Computed properties of Fe2Co6PdPtNi6 (I-42m)

This crystal was derived from FeCo3PtNi3 (P-4m2; itself made from Ni3Fe by substitution) by replacing 50% of the Pt by Pd in an ordered pattern.

How was it computed?
The geometry is from PBEsol (Quantum ESPRESSO, 45 Ry cutoff) under symmetry constraints. Values from the machine-learned potential PET-OMat-S follow a separate relaxation.

Computing times, on virtual CPUs of a shared server
Method | k-points | One run
PBEsol (Quantum ESPRESSO) | 7×7×7 | 11 min on 16 CPUs
PET-OMat-S | n/a | under 1 s on 1 CPU
One run is the wall time to compute the 16-atom cell from scratch, at fixed geometry with those k-points, plus any analysis of its bands, orbitals and charges, which differs between methods.

The density of states is a broadened average over interpolated bands, and can be 20% or more from the value at the Fermi level itself. The spins were started parallel, and another order may lie lower.

Where are the atoms?
The crystal is tetragonal (I-42m). Its primitive cell in extended XYZ format, in Å:
16
Lattice="-3.546 3.546 0 -3.546 -3.546 0 3.546 0 7.0611" pbc="T T T"
Fe 0 0 0
Fe 0 0 7.061
Co -1.773 -1.773 0
Co -1.773 1.773 0
Co -5.316 0 1.69
Co -1.776 0 1.69
Co 0 1.776 5.371
Co 0 -1.776 5.371
Ni -3.546 -1.772 1.704
Ni -3.546 1.772 1.704
Ni -1.773 -1.773 3.531
Ni -1.773 1.773 3.531
Ni 1.774 0 5.357
Ni -1.774 0 5.357
Pd 0 0 3.531
Pt -3.546 0 3.531

What is known of its stability?
At 0 K, PET-OMat-S finds no imaginary vibration in a supercell of 64 atoms.

What does the calculation predict?
Property | Method and value
Formation energy (eV/atom) | PBEsol gives −0.014, PET-OMat-S gives −0.024
Spin moment per atom (μB) | PBEsol gives 1.23
Volume per atom (Å³) | PBEsol gives 11.10, PET-OMat-S gives 11.55
Bulk modulus (GPa) | PET-OMat-S gives 177
Density of states within 0.4 eV of E_F (states/eV per atom) | PBEsol gives 1.09

It has no band gap in PBEsol, and the states at the Fermi level are mainly Co d and Ni d.